Computed properties of Sr6TeSe2I6 (C2/m)

This crystal was built from Sr2TeBr2 (R-3m) by replacing Br by I, then replacing 66.7% of the Te by Se in an ordered pattern.

How was it computed?
We optimised the atoms and lattice with plane-wave HSE06+D3 in VASP, keeping the symmetry. For comparison we relaxed it with r2SCAN+D3(BJ) (VASP) and the machine-learned potential MACE-MPA-0+D3(BJ).

Computing times, on virtual CPUs of a shared Intel Xeon server
Method | k-points | One run
HSE06+D3 (VASP) | 2×2×2 | 5.2 min on 12 CPUs
r2SCAN+D3(BJ) (VASP) | 4×4×3 | 4.2 min on 6 CPUs
rMS-RPBEl (VASP) | 4×4×3 | 9.6 min on 2 CPUs
MACE-MPA-0+D3(BJ) | n/a | under 1 s on 1 CPU
One run is the wall time to compute the 15-atom cell from scratch, at fixed geometry with those k-points, plus any analysis of its bands, orbitals and charges, which differs between methods. Semilocal runs correct the energies, forces and stresses of HSE06+D3 (VASP) for a coarse k-mesh, and a single run's time leaves them out.

Spin-orbit coupling is left out of the properties listed below, though the crystal holds I and Te. The formation energy's elemental references include the I2 molecule. HSE06+D3 (VASP): In tests on layered crystals, this functional mostly had a layer's own lattice within 1%, but put the layers 2 to 3% too far apart. The HSE06+D3 k-mesh is coarse, which can put its gap about 0.05 eV off.

Where are the atoms?
Monoclinic, C2/m (No. 12), with a = 8.037 Å, b = 13.915 Å, c = 11.239 Å, β = 103.8°
I 8j (0.276, 0.3361, 0.3361), 4i (0.284, 0, 0.3357)
Sr 4i (0.101, 0, 0.8341), 8j (0.383, 0.1721, 0.1659)
Se 4g (0, 0.1667, 0)
Te 2b (0, 1/2, 0)

What does the calculation predict?
Property | Method and value
Band gap (eV) | HSE06+D3 gives 3.76, r2SCAN+D3(BJ) gives 3.23
Formation energy (eV/atom) | r2SCAN+D3(BJ) gives −2.219, MACE-MPA-0+D3(BJ) gives −2.013
Volume per atom (Å³) | HSE06+D3 gives 40.68, r2SCAN+D3(BJ) gives 39.88, MACE-MPA-0+D3(BJ) gives 38.74
Bulk modulus (GPa) | MACE-MPA-0+D3(BJ) gives 22

In HSE06+D3 the gap is indirect; the valence edge is mainly I p and Te p; the conduction edge is mainly Sr d. The hybrid DD-r2SCANH in the program VASP has no result, as it needs a permittivity, and no sound one was reached.

What is known of its stability?
At 0 K, MACE-MPA-0+D3(BJ) finds no imaginary vibration in a supercell of 60 atoms. Its HSE06+D3 energy of mixing from Sr2TeI2 and Sr2SeI2 in the R-3m structure is +5 meV/atom.